Crystal record: NiPO3 (C2/m)

The starting structure is that of NiPS3 (C2/m), with S replaced by O.

How was it computed?
rev-vdW-DF2: plane-wave DFT (VASP), gave the structure
HSEsol: hybrid DFT (VASP), at the rev-vdW-DF2 geometry

Computing times, on virtual CPUs of a shared server
Method | k-points | One run
rev-vdW-DF2 (VASP) | 6×6×5 | 3.2 min on 4 CPUs
HSEsol (VASP) | 3×3×3 | 12 min on 8 CPUs
One run is the wall time to compute the 10-atom cell from scratch, at fixed geometry with those k-points, plus any analysis of its bands, orbitals and charges, which differs between methods.

The HSEsol k-mesh misses a band edge, which was reached by a step of 0.36 eV along the rev-vdW-DF2 bands. The formation energy's elemental references include orthorhombic P. Bulk NiPO3 was computed with parallel spins. At its relaxed geometry under rev-vdW-DF2, one antiparallel start ends about 35 meV per magnetic atom lower, so the moment, gap and stability given are not the ground state's. A review of the runs doubts the band gap from HSEsol (VASP), as the step to a band edge, which was taken from another method's bands, may not hold here.

Where are the atoms?
The crystal is monoclinic (C2/m). Its primitive cell in POSCAR format:
NiPO3
1.0
2.4537 -4.2062 -0.0119
2.4537 4.2062 -0.0119
-1.662 0 5.1547
O P Ni
6 2 2
Direct
0.0928 0.4098 0.2531
0.5902 0.9072 0.7469
0.2164 0.2164 0.7356
0.7836 0.7836 0.2644
0.4098 0.0928 0.2531
0.9072 0.5902 0.7469
0.0754 0.0754 0.2016
0.9246 0.9246 0.7984
0.3338 0.6662 0
0.6662 0.3338 0

What does the calculation predict?
Band gap (eV): rev-vdW-DF2 gives 0.43, HSEsol gives 3.26
Formation energy (eV/atom): rev-vdW-DF2 gives −1.414
Spin moment per atom (μB): rev-vdW-DF2 gives 0.40, HSEsol gives 0.40
Volume per atom (Å³): rev-vdW-DF2 gives 10.62
Harmonic-mean hole mass (m_e): rev-vdW-DF2 gives 3.08

In rev-vdW-DF2 the valence edge is mainly O p and Ni d; the conduction edge is mainly Ni d.